Relaxed structures: NaCNS

In NaCNS, one S atom in 8 was replaced by P or Cl. All runs used one cell of 32 atoms, in which the atoms and the lattice relaxed.

NaCNS (Pnma), relaxed in HSE12s:
{"group": "Pnma", "cell": {"a": 13.43, "b": 4.09, "c": 5.639}, "sites": [["C", "4c", 0.1158, 0.75, 0.6342], ["N", "4c", 0.0675, 0.75, 0.8057], ["Na", "4c", 0.1053, 0.25, 0.0705], ["S", "4c", 0.1845, 0.75, 0.396]]}

P substituting for S in NaCNS (Pnma), 1 in 8, spin-polarized, relaxed in HSE06:
32
Lattice="-0.0201 4.049 5.7259 -0.0201 -4.049 5.7259 13.6 0 -0.049" pbc="T T T"
N 5.911 1.012 1.682
C 12.007 1.012 2.04
S 2.475 -1.012 2.338
Na 8.251 1.012 2.387
Na 5.398 -0.981 3.213
S 11.083 1.012 3.385
C 1.544 -1.015 3.679
N 7.735 -1.005 3.907
N 0.888 -1.027 4.651
N 0.888 3.051 4.651
C 8.376 -1.009 4.888
C 8.376 3.033 4.888
S 4.279 -3.037 5.113
P 4.169 1.012 5.172
Na 12.145 -1.015 5.263
Na 12.145 3.039 5.263
Na 1.389 -3.037 6.178
S 9.294 -1.015 6.238
Na 1.365 1.012 6.198
S 9.294 3.039 6.238
C 5.225 -3.037 6.444
C 5.207 1.012 6.532
N 12.635 -3.037 6.789
N 12.617 1.012 6.786
N 5.907 1.012 7.478
C 11.975 1.012 7.767
S 2.455 -1.012 8.064
Na 8.25 1.012 8.122
Na 5.377 -1.044 8.939
S 11.059 1.012 9.117
C 1.523 -1.009 9.405
N 7.715 -1.019 9.633

P substituting for S in NaCNS (Pnma), 1 in 8, spin-polarized, relaxed in PBEsol:
32
Lattice="-0.0206 3.9483 5.6277 -0.0206 -3.9483 5.6277 13.5706 0 -0.0496" pbc="T T T"
N 5.909 0.987 1.626
C 11.954 0.987 2.043
S 2.532 -0.992 2.261
Na 8.211 0.987 2.373
Na 5.41 -0.962 3.145
S 11.004 0.987 3.369
C 1.569 -0.991 3.578
N 7.716 -0.985 3.864
N 0.878 -1.004 4.543
N 0.878 2.978 4.543
C 8.388 -0.987 4.842
C 8.388 2.961 4.842
S 4.206 -2.961 4.992
P 4.108 0.987 5.029
Na 12.141 -0.992 5.193
Na 12.141 2.966 5.193
Na 1.363 -2.961 6.057
Na 1.338 0.987 6.06
S 9.33 -0.99 6.173
S 9.33 2.964 6.173
C 5.185 -2.961 6.299
C 5.161 0.987 6.369
N 12.612 -2.961 6.697
N 12.594 0.987 6.691
N 5.886 0.987 7.318
C 11.921 0.987 7.668
S 2.512 -0.982 7.889
Na 8.196 0.987 7.998
Na 5.389 -1.012 8.773
S 10.977 0.987 8.998
C 1.548 -0.983 9.206
N 7.696 -0.989 9.492

P substituting for S in NaCNS (Pnma), 1 in 8, spin-polarized, relaxed in r2SCAN:
32
Lattice="-0.0172 3.9598 5.68 -0.0172 -3.9598 5.68 13.4747 0 -0.0423" pbc="T T T"
N 5.878 0.99 1.631
C 11.9 0.99 2.075
S 2.469 -0.995 2.271
Na 8.166 0.99 2.429
Na 5.355 -0.967 3.14
S 10.965 0.99 3.409
C 1.528 -0.992 3.6
N 7.647 -0.987 3.919
N 0.863 -1.001 4.573
N 0.863 2.981 4.573
C 8.299 -0.988 4.901
C 8.299 2.968 4.901
S 4.217 -2.97 5.034
P 4.136 0.99 5.084
Na 12.041 -0.992 5.278
Na 12.041 2.972 5.278
Na 1.373 -2.97 6.078
Na 1.342 0.99 6.089
S 9.227 -0.993 6.239
S 9.227 2.972 6.239
C 5.179 -2.97 6.35
C 5.175 0.99 6.433
N 12.54 -2.97 6.778
N 12.518 0.99 6.774
N 5.88 0.99 7.385
C 11.869 0.99 7.758
S 2.452 -0.984 7.951
Na 8.172 0.99 8.117
Na 5.338 -1.012 8.821
S 10.945 0.99 9.098
C 1.511 -0.988 9.28
N 7.63 -0.993 9.599

P substituting for S in NaCNS (Pnma), 1 in 8, spin-polarized, relaxed in r2SCAN+D3(BJ):
32
Lattice="-0.0154 3.9046 5.6183 -0.0154 -3.9046 5.6183 13.3133 0 -0.0381" pbc="T T T"
N 5.842 0.976 1.548
C 11.776 0.976 2.126
S 2.453 -0.983 2.172
Na 8.066 0.976 2.465
Na 5.29 -0.958 3.052
S 10.824 0.976 3.446
C 1.495 -0.978 3.488
N 7.52 -0.976 3.95
N 0.82 -0.986 4.454
N 0.82 2.938 4.454
S 4.158 -2.928 4.91
C 8.181 -0.976 4.924
C 8.181 2.929 4.924
P 4.083 0.976 4.955
Na 11.897 -0.978 5.278
Na 11.897 2.931 5.278
Na 1.364 -2.928 5.957
Na 1.326 0.976 5.967
C 5.136 -2.928 6.213
S 9.127 -0.979 6.248
S 9.127 2.932 6.248
C 5.136 0.976 6.289
N 12.428 -2.928 6.774
N 12.402 0.976 6.771
N 5.849 0.976 7.235
C 11.745 0.976 7.748
S 2.438 -0.969 7.79
Na 8.076 0.976 8.089
Na 5.274 -0.994 8.671
C 1.479 -0.975 9.106
S 10.805 0.976 9.076
N 7.504 -0.976 9.568

P substituting for S in NaCNS (Pnma), 1 in 8, spin-polarized, relaxed in HSE12s:
32
Lattice="-0.0204 4.0358 5.7049 -0.0204 -4.0358 5.7049 13.5504 0 -0.0498" pbc="T T T"
N 5.889 1.009 1.677
C 11.964 1.009 2.024
S 2.467 -1.009 2.334
Na 8.219 1.009 2.375
Na 5.378 -0.98 3.201
S 11.041 1.009 3.368
C 1.537 -1.011 3.673
N 7.708 -1.002 3.887
N 0.884 -1.022 4.637
N 0.884 3.04 4.637
C 8.346 -1.005 4.861
C 8.346 3.023 4.861
S 4.261 -3.027 5.096
Na 12.1 -1.011 5.241
P 4.154 1.009 5.157
Na 12.1 3.029 5.241
Na 1.384 -3.027 6.157
S 9.261 -1.012 6.21
Na 1.356 1.009 6.179
S 9.261 3.03 6.21
C 5.205 -3.027 6.425
C 5.19 1.009 6.516
N 12.589 -3.027 6.76
N 12.568 1.009 6.757
N 5.887 1.009 7.456
C 11.929 1.009 7.731
S 2.447 -1.008 8.039
Na 8.22 1.009 8.089
Na 5.358 -1.038 8.906
S 11.016 1.009 9.08
C 1.517 -1.007 9.378
N 7.687 -1.016 9.592

Cl substituting for S in NaCNS (Pnma), 1 in 8, spin-polarized, relaxed in HSE06:
32
Lattice="0.0206 4.0841 5.7058 0.0206 -4.0841 5.7058 13.4988 0 0.0502" pbc="T T T"
N 5.817 1.021 1.803
C 11.919 1.021 2.106
S 2.476 -1.046 2.263
Na 8.159 1.021 2.473
Na 5.297 -1.004 3.321
S 11.005 1.021 3.459
C 1.565 -1.035 3.617
N 7.664 -1.004 3.993
N 0.929 -1.024 4.602
N 0.929 3.066 4.602
C 8.317 -1.012 4.967
Cl 4.177 1.021 5.014
C 8.317 3.054 4.967
S 4.263 -3.063 5.188
Na 12.086 -1.02 5.32
Na 12.086 3.062 5.32
Na 1.428 -3.063 6.132
Na 1.424 1.021 6.097
S 9.245 -1.026 6.31
S 9.245 3.068 6.31
C 5.186 -3.063 6.535
C 5.756 1.021 6.474
N 12.581 -3.063 6.831
N 12.582 1.021 6.825
N 5.854 1.021 7.636
C 11.949 1.021 7.811
S 2.496 -0.996 7.969
Na 8.252 1.021 8.224
Na 5.318 -1.038 9.027
S 11.049 1.021 9.173
C 1.585 -1.007 9.323
N 7.685 -1.038 9.699

Cl substituting for S in NaCNS (Pnma), 1 in 8, spin-polarized, relaxed in PBEsol:
32
Lattice="0.0166 4.0071 5.6069 0.0166 -4.0071 5.6069 13.4199 0 0.0401" pbc="T T T"
N 5.783 1.002 1.741
C 11.819 1.002 2.112
S 2.511 -1.024 2.173
Na 8.086 1.002 2.461
Na 5.284 -0.98 3.235
S 10.886 1.002 3.45
C 1.578 -1.017 3.511
N 7.612 -0.995 3.941
N 0.917 -1.008 4.496
N 0.917 3.012 4.496
C 8.287 -0.998 4.917
Cl 4.125 1.002 4.902
C 8.287 3.002 4.917
S 4.185 -3.005 5.039
Na 12.032 -1.001 5.258
Na 12.032 3.004 5.258
Na 1.389 -3.005 5.992
Na 1.397 1.002 5.956
S 9.231 -1.006 6.246
S 9.231 3.009 6.246
C 5.728 1.002 6.268
C 5.125 -3.005 6.372
N 12.502 -3.005 6.738
N 12.512 1.002 6.729
N 5.801 1.002 7.447
C 11.853 1.002 7.714
S 2.527 -0.979 7.78
Na 8.162 1.002 8.101
Na 5.301 -1.024 8.842
C 1.595 -0.987 9.118
S 10.929 1.002 9.059
N 7.628 -1.009 9.548

Cl substituting for S in NaCNS (Pnma), 1 in 8, spin-polarized, relaxed in r2SCAN:
32
Lattice="0.023 4.0053 5.6483 0.023 -4.0053 5.6483 13.3359 0 0.0558" pbc="T T T"
N 5.782 1.001 1.732
S 2.462 -1.028 2.163
C 11.782 1.001 2.16
Na 8.058 1.001 2.529
Na 5.234 -0.969 3.234
C 1.54 -1.022 3.504
S 10.859 1.001 3.502
N 7.545 -0.988 4.018
N 0.896 -1.014 4.491
N 0.896 3.016 4.491
Cl 4.089 1.001 4.892
C 8.209 -0.993 4.992
C 8.209 2.996 4.992
S 4.208 -3.004 5.073
Na 11.952 -1.001 5.347
Na 11.952 3.003 5.347
Na 1.412 1.001 5.946
Na 1.404 -3.004 5.991
S 9.148 -1.001 6.322
C 5.705 1.001 6.343
S 9.148 3.004 6.322
C 5.143 -3.004 6.406
N 12.454 -3.004 6.826
N 12.468 1.001 6.815
N 5.806 1.001 7.509
S 2.485 -0.975 7.811
C 11.825 1.001 7.801
Na 8.138 1.001 8.232
Na 5.257 -1.033 8.882
C 1.563 -0.981 9.152
S 10.912 1.001 9.15
N 7.568 -1.014 9.666

Cl substituting for S in NaCNS (Pnma), 1 in 8, spin-polarized, relaxed in r2SCAN+D3(BJ):
32
Lattice="0.0213 3.9478 5.5932 0.0213 -3.9478 5.5932 13.2048 0 0.0518" pbc="T T T"
N 5.746 0.987 1.674
S 2.453 -1.017 2.086
C 11.679 0.987 2.191
Na 7.981 0.987 2.54
Na 5.182 -0.959 3.168
C 1.512 -1.01 3.414
S 10.741 0.987 3.52
N 7.449 -0.976 4.024
N 0.855 -1.001 4.392
N 0.855 2.975 4.392
Cl 4.017 0.987 4.793
S 4.156 -2.961 4.971
C 8.121 -0.982 4.992
C 8.121 2.956 4.992
Na 11.833 -0.988 5.329
Na 11.833 2.962 5.329
Na 1.39 0.987 5.847
Na 1.393 -2.961 5.895
C 5.654 0.987 6.219
C 5.101 -2.961 6.296
S 9.072 -0.988 6.312
S 9.072 2.962 6.312
N 12.36 -2.961 6.808
N 12.366 0.987 6.795
N 5.771 0.987 7.384
S 2.474 -0.957 7.68
C 11.715 0.987 7.777
Na 8.056 0.987 8.184
Na 5.203 -1.015 8.761
C 1.533 -0.964 9.007
S 10.788 0.987 9.114
N 7.471 -0.998 9.617

Cl substituting for S in NaCNS (Pnma), 1 in 8, spin-polarized, relaxed in HSE12s:
32
Lattice="0.0216 4.0681 5.6817 0.0216 -4.0681 5.6817 13.449 0 0.0524" pbc="T T T"
N 5.796 1.017 1.795
C 11.876 1.017 2.098
S 2.469 -1.043 2.253
Na 8.128 1.017 2.466
Na 5.28 -1.003 3.301
S 10.963 1.017 3.447
C 1.559 -1.03 3.604
N 7.635 -0.996 3.981
N 0.925 -1.02 4.581
N 0.925 3.054 4.581
C 8.286 -1.006 4.947
C 8.286 3.04 4.947
Cl 4.156 1.017 4.989
S 4.248 -3.051 5.166
Na 12.042 -1.015 5.303
Na 12.042 3.049 5.303
Na 1.423 -3.051 6.104
Na 1.419 1.017 6.071
S 9.214 -1.022 6.286
S 9.214 3.056 6.286
C 5.732 1.017 6.447
C 5.169 -3.051 6.51
N 12.537 -3.051 6.806
N 12.537 1.017 6.799
N 5.844 1.017 7.601
C 11.907 1.017 7.778
S 2.49 -0.991 7.935
Na 8.225 1.017 8.196
Na 5.301 -1.031 8.983
S 11.01 1.017 9.139
C 1.581 -1.004 9.286
N 7.656 -1.038 9.663
